Computed properties of In4AlP4As (I-4m2)

The starting structure is that of InP (F-43m), with 1/5 of the In replaced by Al and 1/5 of the P replaced by As in one ordered arrangement.

Method
The DFT code relaxed the cell in PBEsol, with the DFT code's soft PAW datasets, plane waves to 420 eV, Gaussian smearing of 0.02 eV. That geometry also served for the hybrid HSE06. A copy was also relaxed with the machine-learned potential PET-OMat-S.

Computing times, on virtual CPUs of a shared AMD EPYC server
Method | k-points | One run
PBEsol | 6×6×6 | 48 s on 1 CPU
r2SCAN | 6×6×6 | 45 s on 1 CPU
HSE06 | 4×4×4 | 96 s on 2 CPUs
HSE03 | 4×4×4 | 97 s on 2 CPUs
PET-OMat-S | n/a | under 1 s on 1 CPU
One run is the wall time to compute the 10-atom cell from scratch, at fixed geometry with those k-points, plus any analysis of its bands, orbitals and charges, which differs between methods. Semilocal runs correct the energies, forces and stresses of HSE06 and HSE03 for a coarse k-mesh, and a single run's time leaves them out.

The formation energy's elemental references include orthorhombic P. The HSE06 k-mesh is coarse, which can put its gap about 0.05 eV off.

Structure
The crystal is tetragonal (I-4m2). Its primitive cell in JSON:
{"lattice_angstrom": [[0.0, -4.1269, 0.0], [-4.1269, 0.0, 0.0], [2.0634, -2.0634, -14.5651]], "species": ["Al", "P", "P", "P", "P", "As", "In", "In", "In", "In"], "fractional": [[0.0, 0.0, 0.0], [0.6448, 0.8552, 0.7104], [0.8552, 0.6448, 0.2896], [0.4574, 0.0426, 0.0853], [0.0426, 0.4574, 0.9147], [0.25, 0.25, 0.5], [0.5939, 0.4061, 0.8122], [0.1957, 0.8043, 0.6087], [0.8043, 0.1957, 0.3913], [0.4061, 0.5939, 0.1878]]}

Stability
At 0 K, PBEsol finds no imaginary vibration at the zone centre.

Properties
Band gap (eV): PBEsol gives 0.70, HSE06 gives 1.57
Formation energy (eV/atom): PBEsol gives −0.264, PET-OMat-S gives −0.294
Volume per atom (Å³): PBEsol gives 24.81, PET-OMat-S gives 25.76
Bulk modulus (GPa): PBEsol gives 68, PET-OMat-S gives 60

In PBEsol the gap is direct; the valence edge is mainly P p and As p; the conduction edge is mainly In s and P s. r2SCAN in a DFT program disagrees on the formation energy, giving −0.435 eV/atom.